AgCoB (P4/nmm)

This crystal was modelled from MgCoB (P4/nmm) by replacing Mg by Ag.

The geometry is from r2SCAN (our DFT code, 500 eV cutoff) under symmetry constraints. Values from PBEsol (our DFT code) follow a separate relaxation.

Computing times, on virtual CPUs of a shared AMD EPYC server
Method | k-points | One run
r2SCAN (our DFT code) | 11×11×7 | 32 s on 1 CPU
PBEsol (our DFT code) | 11×11×7 | 23 s on 1 CPU
MS-PBEl (VASP) | 11×11×7 | not given
SCAN (GPAW) | 11×11×7 | not given
HSE06 (our DFT code) | 9×9×6 | 51 s on 4 CPUs
PBEsol+DMFT (w2dynamics) | 14×14×10 | not given
One run is the wall time to compute the 6-atom cell from scratch, at fixed geometry with those k-points, plus any analysis of its bands, orbitals and charges, which differs between methods. DMFT's k-points and times are for primitive cells, which can have fewer atoms, and one run covers its bands and all the iterations of its loop.

A machine-learned potential finds that this structure, once disturbed, distorts and gains at least 12 meV per atom. The properties listed below are for a state with no moment on Co. The plasma energy is the unscreened one, from the bands' slopes on the Fermi surface, which was sampled on a fine grid of its own, and not on the k-mesh. It is not the plasmon's energy, which is shifted by transitions between bands. Among metals that have been measured, Drude fits to optical data mostly come within 10% of such values for simple and noble metals. They are up to about 40% lower for transition metals and their compounds, and lower still for strongly correlated ones. The mean over directions is a root mean square. The product ρλ of resistivity and mean free path follows from the Fermi surface alone, which was sampled on a fine grid of its own, and not on the k-mesh. It assumes one mean free path λ for all electrons, and gives neither ρ nor λ by itself. The smaller it is, the less resistivity a thin film's or wire's surfaces add. As a guide to real films it is rough: among metals that have been measured, fits to resistivity against thickness match it for some, and are larger for most, at times tenfold. The mean over directions is a harmonic one.

The crystal is tetragonal (P4/nmm). Its primitive cell in POSCAR format:
AgCoB
1.0
3.5959 0 0
0 3.5959 0
0 0 5.2725
B Ag Co
2 2 2
Direct
0.5 0 0.8493
0 0.5 0.1507
0.5 0 0.394
0 0.5 0.606
0 0 0
0.5 0.5 0

At 0 K, PBEsol finds no imaginary vibration at the zone centre, though the machine-learned potential PET-OMat-S finds it unstable, with imaginary vibration in a supercell of 48 atoms (down to 33i cm⁻¹). In r2SCAN it is unstable against its elements.

Formation energy (eV/atom): r2SCAN gives 0.135, PBEsol gives 0.026
Volume per atom (Å³): r2SCAN gives 11.36, PBEsol gives 11.07
Drude plasma energy (mean over directions), in eV: r2SCAN gives 4.46, PBEsol gives 4.54
Resistivity times mean free path, ρλ (mean over directions), in 10⁻¹⁶ Ω m²: r2SCAN gives 13.6, PBEsol gives 12.0

It has no band gap in r2SCAN, and the states at the Fermi level are mainly Co d. It has none in HSE06 either. Dynamical mean-field theory (PBEsol+DMFT in w2dynamics; U = 7.3 eV and J = 0.88 eV on Co d) describes the paramagnet at 600 K. Such results depend on U and J. The paramagnet is a Fermi liquid. It has a mass enhancement of 1.2 and no large unscreened d moment.